Crystal record: CsKLi2S2 (P4mm)

This crystal was modelled from CsKLi2Se2 (P4mm) by replacing Se by S.

How was it computed?
r2SCAN: meta-GGA DFT (VASP), gave the structure
HSE06: hybrid DFT (VASP), at the r2SCAN geometry
PBEsol: plane-wave DFT (Quantum ESPRESSO), relaxed for itself
MACE-MPA-0: machine-learned potential, relaxed for itself

Computing times, on virtual CPUs of a shared Intel Xeon server
Method | k-points | One run
r2SCAN (VASP) | 6×6×4 | not given
PBEsol (Quantum ESPRESSO) | 6×6×4 | not given
rSCAN (GPAW) | 6×6×4 | 2 min on 2 CPUs
TASK (GPAW) | 6×6×4 | 68 s on 2 CPUs
DD-RSH-CAM (VASP) | 3×3×2 | not given
HSE06 (VASP) | 4×4×2 | not given
MACE-MPA-0 | n/a | under 1 s on 1 CPU
One run is the wall time to compute the 6-atom cell from scratch, at fixed geometry with those k-points, plus any analysis of its bands, orbitals and charges, which differs between methods. One run of DD-RSH-CAM (VASP) leaves out the run for its permittivity. Semilocal runs correct the energies, forces and stresses of HSE06 (VASP) for a coarse k-mesh, and a single run's time leaves them out.

The formation energy's elemental references include the S8 molecule. The HSE06 k-mesh is coarse, which can put its gap about 0.05 eV off.

Where are the atoms?
The crystal is tetragonal, P4mm (No. 99), with a = 4.359 Å, c = 7.727 Å. Its sites are Li 2c (0, 1/2, 0.645); K 1b (1/2, 1/2, 0.346); S 1a (0, 0, 0.468), 1b (1/2, 1/2, 0.801); Cs 1a (0, 0, 0.002).

What does the calculation predict?
Band gap (eV): r2SCAN gives 3.13, HSE06 gives 3.55, PBEsol gives 2.67
Formation energy (eV/atom): r2SCAN gives −1.405, PBEsol gives −1.245, MACE-MPA-0 gives −1.187
Volume per atom (Å³): r2SCAN gives 24.47, PBEsol gives 23.59, MACE-MPA-0 gives 24.58
Mean static permittivity: PBEsol gives 8.7
Bulk modulus (GPa): PBEsol gives 21, MACE-MPA-0 gives 24
Harmonic-mean electron mass (m_e): r2SCAN gives 0.405, HSE06 gives 0.375, PBEsol gives 0.351
Harmonic-mean hole mass (m_e): r2SCAN gives 1.15, HSE06 gives 1.08, PBEsol gives 1.05
Mean electronic permittivity: PBEsol gives 4.01
Shear modulus (GPa): PBEsol gives 13, MACE-MPA-0 gives 15

In r2SCAN the gap is indirect; the valence edge is mainly S p. TASK in the program GPAW disagrees on the band gap, giving 5.04 eV.

What is known of its stability?
At 0 K, r2SCAN finds no imaginary vibration at the zone centre.